Relaxed structures: CsScCdCl6

In CsScCdCl6, every Sc atom was replaced by Ga, Y or La. Each began in the structure of CsScCdCl6, and the atoms and the lattice relaxed within its symmetry.

CsScCdCl6 (P312), relaxed in PBEsol (VASP):
{"group": "P312", "cell": {"a": 6.669, "c": 7.603}, "sites": [["Cd", "1f", "2/3", "1/3", 0.5], ["Cl", "6l", 0.318, 0.0353, 0.6921], ["Cs", "1c", "1/3", "2/3", 0], ["Sc", "1b", 0, 0, 0.5]]}

CsScCdCl6 (P312), relaxed in r2SCAN (VASP):
{"group": "P312", "cell": {"a": 6.704, "c": 7.759}, "sites": [["Cd", "1f", "2/3", "1/3", 0.5], ["Cl", "6l", 0.3181, 0.0319, 0.6887], ["Cs", "1c", "1/3", "2/3", 0], ["Sc", "1b", 0, 0, 0.5]]}

CsGaCdCl6 (P312), relaxed in PBEsol (VASP):
{"group": "P312", "cell": {"a": 6.511, "c": 7.656}, "sites": [["Cd", "1f", "2/3", "1/3", 0.5], ["Cl", "6l", 0.3053, 0.0208, 0.6823], ["Cs", "1c", "1/3", "2/3", 0], ["Ga", "1b", 0, 0, 0.5]]}

CsYCdCl6 (P312), relaxed in PBEsol (VASP):
{"group": "P312", "cell": {"a": 6.845, "c": 7.584}, "sites": [["Cd", "1f", "2/3", "1/3", 0.5], ["Cl", "6l", 0.3333, 0.0449, 0.7004], ["Cs", "1c", "1/3", "2/3", 0], ["Y", "1b", 0, 0, 0.5]]}

CsLaCdCl6 (P312), relaxed in PBEsol (VASP):
{"group": "P312", "cell": {"a": 7.037, "c": 7.542}, "sites": [["Cd", "1f", "2/3", "1/3", 0.5], ["Cl", "6l", 0.3486, 0.0499, 0.7059], ["Cs", "1c", "1/3", "2/3", 0], ["La", "1b", 0, 0, 0.5]]}

CsLaCdCl6 (P312), relaxed in r2SCAN (VASP):
{"group": "P312", "cell": {"a": 7.107, "c": 7.638}, "sites": [["Cd", "1f", "2/3", "1/3", 0.5], ["Cl", "6l", 0.349, 0.0492, 0.7039], ["Cs", "1c", "1/3", "2/3", 0], ["La", "1b", 0, 0, 0.5]]}

CsYCdCl6 (P312), held on the lattice of CsScCdCl6, relaxed in HSE06 (VASP):
{"group": "P312", "cell": {"a": 6.762, "c": 7.729}, "sites": [["Cd", "1f", "2/3", "1/3", 0.5], ["Cl", "6l", 0.333, 0.0387, 0.6989], ["Cs", "1c", "1/3", "2/3", 0], ["Y", "1b", 0, 0, 0.5]]}

CsYCdCl6 (P312), held on the lattice of CsScCdCl6, relaxed in PBEsol (VASP):
{"group": "P312", "cell": {"a": 6.669, "c": 7.603}, "sites": [["Cd", "1f", "2/3", "1/3", 0.5], ["Cl", "6l", 0.3339, 0.0379, 0.7022], ["Cs", "1c", "1/3", "2/3", 0], ["Y", "1b", 0, 0, 0.5]]}

CsYCdCl6 (P312), held on the lattice of CsScCdCl6, relaxed in r2SCAN (VASP):
{"group": "P312", "cell": {"a": 6.705, "c": 7.758}, "sites": [["Cd", "1f", "2/3", "1/3", 0.5], ["Cl", "6l", 0.3341, 0.0344, 0.6984], ["Cs", "1c", "1/3", "2/3", 0], ["Y", "1b", 0, 0, 0.5]]}
